Crystal record: SnPt3Te8 (P-3m1)

This crystal was built from PtTe2 (P-3m1) by replacing 25% of the Pt by Sn in an ordered pattern.

The geometry is from PBEsol (VASP, 450 eV cutoff) under symmetry constraints. Values from the machine-learned potential MACE-MPA-0 follow a separate relaxation.

Computing times, on virtual CPUs of a shared Intel Xeon server
Method | k-points | One run
PBEsol (VASP) | 6×5×5 | 2.9 min on 1 CPU
MACE-MPA-0 | n/a | under 1 s on 1 CPU
One run is the wall time to compute the 12-atom cell from scratch, at fixed geometry with those k-points, plus any analysis of its bands, orbitals and charges, which differs between methods.

The density of states is a broadened average over interpolated bands, and can be 20% or more from the value at the Fermi level itself.

The crystal is trigonal (P-3m1). Its primitive cell in POSCAR format:
SnPt3Te8
1.0
0 0 5.2777
8.1877 0 0
-4.0939 7.0908 0
Te Sn Pt
8 1 3
Direct
0.2766 0.1793 0.3586
0.2766 0.1793 0.8207
0.2541 0.6667 0.3333
0.2766 0.6414 0.8207
0.7234 0.3586 0.1793
0.7459 0.3333 0.6667
0.7234 0.8207 0.1793
0.7234 0.8207 0.6414
0 0 0
0 0 0.5
0 0.5 0
0 0.5 0.5

Property | PBEsol | MACE-MPA-0
Formation energy (eV/atom) | −0.347 | −0.362
Volume per atom (Å³) | 25.53 | 27.03
Bulk modulus (GPa) | n/a | 53
Density of states within 0.4 eV of E_F (states/eV per atom) | 0.34 | n/a

It has no band gap in PBEsol, and the states at the Fermi level are mainly Te p and Pt d.

At 0 K, MACE-MPA-0 finds no imaginary vibration in a supercell of 24 atoms.